Relaxed structures: WMoIr2Co4

Biaxial strain was applied to WMoIr2Co4 in the (001) plane. Positive strain is tensile. Indices refer to the conventional cell of the ordered crystal (Amm2). On the hexagonal axes of the simpler crystal in which Co and Ir aren't told apart, (001) is of the type {10-10}. The atoms and the rest of the lattice relaxed, so that the only stress is the imposed one.

WMoIr2Co4 (Amm2), -1% biaxial strain in the (001) plane, spin-polarized, relaxed in PBEsol:
{"group": "Amm2", "cell": {"a": 4.1, "b": 5.21, "c": 9.132}, "sites": [["Co", "2a", 0, 0, 0.8332], ["Co", "2b", 0.5, 0, 0.1632], ["Co", "4d", 0, 0.2445, 0.0862], ["Ir", "4e", 0.5, 0.2441, 0.9203], ["Mo", "2a", 0, 0, 0.3237], ["W", "2b", 0.5, 0, 0.6667]]}

WMoIr2Co4 (Amm2), -0.5% biaxial strain in the (001) plane, spin-polarized, relaxed in PBEsol:
{"group": "Amm2", "cell": {"a": 4.12, "b": 5.236, "c": 9.096}, "sites": [["Co", "2a", 0, 0, "5/6"], ["Co", "2b", 0.5, 0, 0.1633], ["Co", "4d", 0, 0.2445, 0.0863], ["Ir", "4e", 0.5, 0.244, 0.92], ["Mo", "2a", 0, 0, 0.3245], ["W", "2b", 0.5, 0, 0.6663]]}

WMoIr2Co4 (Amm2), +0.5% biaxial strain in the (001) plane, spin-polarized, relaxed in PBEsol:
{"group": "Amm2", "cell": {"a": 4.162, "b": 5.289, "c": 9.028}, "sites": [["Co", "2a", 0, 0, 0.8336], ["Co", "2b", 0.5, 0, 0.1635], ["Co", "4d", 0, 0.2443, 0.0864], ["Ir", "4e", 0.5, 0.2437, 0.9193], ["Mo", "2a", 0, 0, 0.3258], ["W", "2b", 0.5, 0, 0.6656]]}

WMoIr2Co4 (Amm2), +1% biaxial strain in the (001) plane, spin-polarized, relaxed in PBEsol:
{"group": "Amm2", "cell": {"a": 4.182, "b": 5.315, "c": 8.996}, "sites": [["Co", "2a", 0, 0, 0.8337], ["Co", "2b", 0.5, 0, 0.1636], ["Co", "4d", 0, 0.2442, 0.0865], ["Ir", "4e", 0.5, 0.2435, 0.919], ["Mo", "2a", 0, 0, 0.3265], ["W", "2b", 0.5, 0, 0.6653]]}

WMoIr2Co4 (Amm2), +1% biaxial strain in the (001) plane, other dimensions held, spin-polarized, relaxed in PBEsol:
{"group": "Amm2", "cell": {"a": 4.182, "b": 5.315, "c": 9.062}, "sites": [["Co", "2a", 0, 0, 0.8335], ["Co", "2b", 0.5, 0, 0.1636], ["Co", "4d", 0, 0.2445, 0.0865], ["Ir", "4e", 0.5, 0.2436, 0.9192], ["Mo", "2a", 0, 0, 0.326], ["W", "2b", 0.5, 0, 0.6655]]}
